Crystal record: CaCrP (I41md)

The starting structure is that of CaPtAs (I41md), with Pt replaced by Cr, and As replaced by P.

VASP relaxed the atoms and the lattice in PBE, with PBE PAW potentials (P, Ca_pv, Cr_pv), a 520 eV cutoff, Gaussian smearing of 0.1 eV and 6×6×6 k-points along the computed cell's own vectors. The spins are collinear and spin–orbit coupling is left out, so no moment has an orbital part. An atom's moment is the part within a sphere round it, so the atoms' moments needn't add up to the cell's. In a test, such moments on V to Ni lay typically 0.2 to 0.4 μB from measured ordered moments. In a test, a search of spin orders like the one below ended with antiparallel spins for three in four known antiferromagnets, and with parallel ones for seven in eight ferromagnets.

Computing times, on virtual CPUs of a shared Intel Xeon server
Method | k-points | Work | Runs | Total CPU time
PBE (VASP) | 6×6×6 | 1 cell of 18 atoms, relaxed | 11 | 22 h
A total includes any relaxation, mostly from another method's geometry, and further runs for band edges, spin states, other properties or references, whose cells and meshes can differ.

The PBE formation energy is against the pure elements, each relaxed by the same method, and has no fitted corrections. In a test on known compounds, such values lay typically 0.05 eV per atom from measured enthalpies, and over 0.18 in one case of ten. It doesn't show whether the crystal is stable against other compounds.

Property | Method and value
Net spin moment of the 18-atom cell | PBE gives 0.00 μB
Formation energy | PBE gives −0.421 eV/atom
Volume | PBE gives 20.49 Å³ per atom

In PBE the state given has antiparallel spins that cancel, and no gap or one of under 0.1 eV. Its spins started with sizes of 3 μB on Cr. The crystal was first relaxed from a start with parallel spins, and two other patterns of signs were then tried at that geometry. The lower lay 14 meV per atom of Cr below the first state, so it was relaxed in its turn and is the one given. The first had parallel spins, with a net moment of 22.89 μB for this cell. An order that wasn't tried may lie lower. The relaxation kept the symmetry of the atoms and their starting spins. Any distortions of under 0.02 Å were then averaged out.

The crystal is tetragonal (I41md). Its 18-atom cell in extended XYZ format, in Å:
18
Lattice="0 -4.155 0 -4.155 0 0 2.0775 -2.0775 -21.369" pbc="T T T"
P 0 -2.077 -8.288
P 0 -4.155 -11.816
P 0 -2.077 -1.131
P 0 -4.155 -18.972
P 0 -4.155 -4.718
P -2.077 -4.155 -15.403
Ca 0 -2.077 -21.338
Ca -2.077 -2.077 -10.653
Ca -2.077 -4.155 -7.113
Ca -2.077 -2.077 -17.798
Ca 0 -2.077 -14.22
Ca -2.077 -2.077 -3.536
Cr 0 -4.155 -16.601
Cr 0 -2.077 -5.916
Cr -2.077 -4.155 -20.145
Cr 0 -4.155 -2.349
Cr -2.077 -4.155 -13.033
Cr 0 -4.155 -9.46

Spin moments in μB, in the same order of atoms:
PBE: −0.03 0.02 −0.02 0.03 0.02 −0.02 0.02 −0.02 0.01 −0.01 0.01 −0.01 3.22 −3.22 −3.12 3.21 −3.22 3.12